Monoclinic Cd3Hg3S4Se2 from first principles

The starting structure is that of CdS (P6_3mc), with 1/3 of the S replaced by Se and 1/2 of the Cd replaced by Hg in one ordered arrangement.

Quantum ESPRESSO relaxed the cell in PBEsol, with GBRV 1.5 ultrasoft PBEsol pseudopotentials, cutoffs of 45 Ry for the orbitals and 360 Ry for the density, and Gaussian smearing of 0.02 eV. A copy was also relaxed with the machine-learned potential SevenNet-0.

Computing times, on virtual CPUs of a shared server
Method | k-points | One run
PBEsol (Quantum ESPRESSO) | 6×4×6 | 7.6 min on 8 CPUs
SevenNet-0 | n/a | under 1 s on 1 CPU
One run is the wall time to compute the 12-atom cell from scratch, at fixed geometry with those k-points, plus any analysis of its bands, orbitals and charges, which differs between methods.

The formation energy's elemental references include the S8 molecule.

Formation energy (eV/atom): PBEsol gives −0.385, SevenNet-0 gives −0.388
Volume per atom (Å³): PBEsol gives 26.24, SevenNet-0 gives 27.90
Bulk modulus (GPa): SevenNet-0 gives 47

It has no band gap in PBEsol.

At 0 K, SevenNet-0 finds no imaginary vibration in a supercell of 48 atoms.

The crystal is monoclinic (Cm). Its primitive cell in POSCAR format:
Cd3Hg3S4Se2
1.0
0 4.2047 0
-0.003 0 6.845
10.9409 -2.1024 0.0002
S Se Cd Hg
4 2 3 3
Direct
0.5594 0.1195 0.1188
0.2209 0.118 0.4418
0.1125 0.6227 0.225
0.7738 0.6233 0.5476
0.4469 0.6292 0.8939
0.8866 0.1251 0.7732
0.4489 0.0142 0.8978
0.1116 0.9946 0.2231
0.7733 0.9947 0.5466
0.5601 0.493 0.1203
0.2218 0.491 0.4436
0.8841 0.5126 0.7683